Relaxed structures: Ge5Si3

Biaxial strain was applied to Ge5Si3 in the (0001) plane. Positive strain is tensile. The atoms and the rest of the lattice relaxed, so that the only stress is the imposed one.

Ge5Si3 (P3m1), +1% biaxial strain in the (0001) plane, relaxed in PBE (GPAW):
{"group": "P3m1", "cell": {"a": 4.025, "c": 13.043}, "sites": [["Ge", "1a", 0, 0, 0.0971], ["Ge", "1a", 0, 0, 0.5926], ["Ge", "1a", 0, 0, 0.9063], ["Ge", "1b", "1/3", "2/3", 0.3457], ["Ge", "1c", "2/3", "1/3", 0.8409], ["Si", "1a", 0, 0, 0.4064], ["Si", "1b", "1/3", "2/3", 0.1576], ["Si", "1c", "2/3", "1/3", 0.6533]]}

Ge5Si3 (P3m1), +2% biaxial strain in the (0001) plane, relaxed in PBE (GPAW):
{"group": "P3m1", "cell": {"a": 4.065, "c": 13.001}, "sites": [["Ge", "1a", 0, 0, 0.0975], ["Ge", "1a", 0, 0, 0.593], ["Ge", "1a", 0, 0, 0.9058], ["Ge", "1b", "1/3", "2/3", 0.3461], ["Ge", "1c", "2/3", "1/3", 0.8414], ["Si", "1a", 0, 0, 0.406], ["Si", "1b", "1/3", "2/3", 0.1571], ["Si", "1c", "2/3", "1/3", 0.6529]]}

Ge5Si3 (P3m1), +3% biaxial strain in the (0001) plane, relaxed in PBE (GPAW):
{"group": "P3m1", "cell": {"a": 4.105, "c": 12.959}, "sites": [["Ge", "1a", 0, 0, 0.098], ["Ge", "1a", 0, 0, 0.5933], ["Ge", "1a", 0, 0, 0.9055], ["Ge", "1b", "1/3", "2/3", 0.3466], ["Ge", "1c", "2/3", "1/3", 0.8419], ["Si", "1a", 0, 0, 0.4056], ["Si", "1b", "1/3", "2/3", 0.1567], ["Si", "1c", "2/3", "1/3", 0.6525]]}

Ge5Si3 (P3m1), +3% biaxial strain in the (0001) plane, other dimensions held, relaxed in PBE (GPAW):
{"group": "P3m1", "cell": {"a": 4.105, "c": 13.079}, "sites": [["Ge", "1a", 0, 0, 0.0976], ["Ge", "1a", 0, 0, 0.5931], ["Ge", "1a", 0, 0, 0.9057], ["Ge", "1b", "1/3", "2/3", 0.3463], ["Ge", "1c", "2/3", "1/3", 0.8416], ["Si", "1a", 0, 0, 0.406], ["Si", "1b", "1/3", "2/3", 0.1571], ["Si", "1c", "2/3", "1/3", 0.6528]]}
